Relaxed structures: Zn3S2Se

The amount of In in Zn3S2Se was varied, by putting it in place of one Zn atom (site 3 of 3) in cells of 24 and 12 atoms. In each cell the atoms and the lattice relaxed.

Zn3S2Se (Cmc21), relaxed in PBEsol:
{"group": "Cmc2_1", "cell": {"a": 3.846, "b": 19.982, "c": 6.315}, "sites": [["S", "4a", 0, 0.0563, 0.874], ["S", "4a", 0, 0.2779, 0.3764], ["Se", "4a", 0, 0.3884, 0.8732], ["Zn", "4a", 0, 0.0518, 0.5071], ["Zn", "4a", 0, 0.274, 0.0072], ["Zn", "4a", 0, 0.3887, 0.4871]]}

In substituting for Zn (site 3 of 3) in Zn3S2Se (Cmc21), 8.33% In, spin-polarized, relaxed in PBEsol:
24
Lattice="3.9031 -0.012 6.3682 3.9148 0.0246 -6.3753 1.9708 10.0994 -0.0307" pbc="T T T"
S 4.164 5.769 -4.069
S 5.898 9.031 -4.03
Zn 3.966 7.951 -3.294
Zn 3.923 1.061 -3.118
Zn 5.886 4.552 -3.101
S 3.894 1.131 -0.795
S 5.874 4.494 -0.753
Se 3.919 7.865 -0.848
Se 7.833 7.875 -0.849
S 1.959 4.427 -0.654
Zn 5.863 2.221 -0.137
Zn 1.949 2.19 -0.027
Zn 3.892 5.564 -0.005
Zn 7.851 5.576 -0.011
Zn 5.875 9.047 0.011
Zn 1.966 9.051 0.014
Se 5.834 2.054 2.305
S 3.712 5.717 2.316
S 5.862 8.917 2.345
Se 1.954 2.231 2.429
In 5.898 4.614 3.124
Zn 3.889 7.897 3.08
Zn 3.874 0.972 3.243
S 3.913 1.113 5.564

In substituting for Zn (site 3 of 3) in Zn3S2Se (Cmc21), 16.7% In, spin-polarized, relaxed in PBEsol:
12
Lattice="3.9004 0.0018 -0.0012 -0.0019 0.0435 6.5002 1.9454 -10.2668 -0.0697" pbc="T T T"
Zn 1.949 -4.534 0.048
Zn 3.899 -1.034 0.021
Se 3.891 -8.231 2.252
S 1.952 -4.297 2.354
S 3.899 -1.14 2.371
Zn 1.941 -9.292 3.218
Zn 1.949 -2.138 3.17
In 3.903 -5.709 3.307
S 1.943 -9.078 5.544
Se 1.948 -2.195 5.634
S 3.897 -5.664 5.967
Zn 3.893 -8.005 6.317
